Relaxed structures: Ga3AlP3As

One point defect at a time was put into Ga3AlP3As: Ga vacancy (site 2 of 3); As vacancy; P-on-As antisite. The perfect cell has 32 atoms. Its lattice was held, and the atoms relaxed.

A neutral Ga vacancy (site 2 of 3) in Ga3AlP3As (R3m), 32-atom cell, spin-polarized, relaxed in PBEsol (VASP):
{"group": "R3m", "cell": {"a": 7.777, "c": 38.115}, "sites": [["Al", "3a", 0, 0, 0.2481], ["Al", "9b", 0.1675, 0.335, 0.583], ["As", "3a", 0, 0, 0.3127], ["As", "9b", 0.1852, 0.3703, 0.6483], ["Ga", "3a", 0, 0, 0.4992], ["Ga", "3a", 0, 0, 0.7501], ["Ga", "9b", 0.0001, 0.5001, 0.4991], ["Ga", "9b", 0.0062, 0.5031, 0.7491], ["Ga", "9b", 0.1699, 0.3398, 0.3348], ["P", "3a", 0, 0, 0.0598], ["P", "3a", 0, 0, 0.5623], ["P", "3a", 0, 0, 0.8122], ["P", "9b", 0.0005, 0.5002, 0.0634], ["P", "9b", 0.0008, 0.5004, 0.5614], ["P", "9b", 0.0011, 0.5005, 0.8119]]}

A neutral As vacancy in Ga3AlP3As (R3m), 32-atom cell, relaxed in PBEsol (VASP):
{"group": "R3m", "cell": {"a": 7.777, "c": 38.115}, "sites": [["Al", "3a", 0, 0, 0.2532], ["Al", "9b", 0.1669, 0.3337, 0.5818], ["As", "9b", 0.0017, 0.5008, 0.3126], ["Ga", "3a", 0, 0, 0.0016], ["Ga", "3a", 0, 0, 0.4995], ["Ga", "3a", 0, 0, 0.7489], ["Ga", "9b", 0.0239, 0.512, 0.9998], ["Ga", "9b", 0.1667, 0.3334, 0.0838], ["Ga", "9b", 0.1677, 0.3355, 0.8332], ["P", "3a", 0, 0, 0.0636], ["P", "3a", 0, 0, 0.5614], ["P", "3a", 0, 0, 0.8128], ["P", "9b", 0.0041, 0.5021, 0.0624], ["P", "9b", 0.1667, 0.3334, 0.1459], ["P", "9b", 0.1691, 0.3382, 0.8961]]}

A neutral P-on-As antisite in Ga3AlP3As (R3m), 32-atom cell, relaxed in PBEsol (VASP):
{"group": "R3m", "cell": {"a": 7.777, "c": 38.115}, "sites": [["Al", "3a", 0, 0, 0.25], ["Al", "9b", 0.1669, 0.3338, 0.5814], ["As", "9b", 0.0003, 0.5002, 0.3125], ["Ga", "3a", 0, 0, 0.002], ["Ga", "3a", 0, 0, 0.4993], ["Ga", "3a", 0, 0, 0.75], ["Ga", "9b", 0.0068, 0.5034, 0.0016], ["Ga", "9b", 0.1667, 0.3334, 0.0839], ["Ga", "9b", 0.167, 0.3339, 0.8327], ["P", "3a", 0, 0, 0.0637], ["P", "3a", 0, 0, 0.3128], ["P", "3a", 0, 0, 0.5613], ["P", "3a", 0, 0, 0.8123], ["P", "9b", 0.0012, 0.5006, 0.0634], ["P", "9b", 0.1667, 0.3334, 0.1457], ["P", "9b", 0.1675, 0.3349, 0.8949]]}
